Relaxed structures: Hf3ZrO8

In Hf3ZrO8, every Hf atom was replaced by Ti or Ge. Each began in the structure of Hf3ZrO8, and the atoms and the lattice relaxed within its symmetry.

Ti3ZrO8 (Amm2), relaxed in PBE:
{"group": "Amm2", "cell": {"a": 3.799, "b": 6.223, "c": 12.84}, "sites": [["O", "2b", 0.5, 0, 0.2061], ["O", "2b", 0.5, 0, 0.4106], ["O", "2b", 0.5, 0, 0.7118], ["O", "2b", 0.5, 0, 0.9113], ["O", "4d", 0, 0.2271, 0.5471], ["O", "4d", 0, 0.2478, 0.3329], ["Ti", "2a", 0, 0, 0.4603], ["Ti", "4e", 0.5, 0.2474, 0.2858], ["Zr", "2a", 0, 0, 0.9683]]}

Ge3ZrO8 (Amm2), unstable to distortion according to a learned potential, relaxed in PBE (doubtful):
{"group": "Amm2", "cell": {"a": 3.723, "b": 6.111, "c": 11.993}, "sites": [["Ge", "2a", 0, 0, 0.4611], ["Ge", "4e", 0.5, 0.2481, 0.2791], ["O", "2b", 0.5, 0, 0.1898], ["O", "2b", 0.5, 0, 0.4082], ["O", "2b", 0.5, 0, 0.7003], ["O", "2b", 0.5, 0, 0.9127], ["O", "4d", 0, 0.2177, 0.5594], ["O", "4d", 0, 0.2369, 0.3327], ["Zr", "2a", 0, 0, 0.9856]]}

Ge3ZrO8 (Amm2), held on the lattice of Hf3ZrO8, relaxed in PBE:
{"group": "Amm2", "cell": {"a": 3.609, "b": 7.216, "c": 10.538}, "sites": [["Ge", "2a", 0, 0, 0.5001], ["Ge", "4e", 0.5, 0.242, 0.7524], ["O", "2b", 0.5, 0, 0.1697], ["O", "2b", 0.5, 0, 0.4231], ["O", "2b", 0.5, 0, 0.6783], ["O", "2b", 0.5, 0, 0.9172], ["O", "4d", 0, 0.2286, 0.5758], ["O", "4d", 0, 0.248, 0.8266], ["Zr", "2a", 0, 0, 0.002]]}
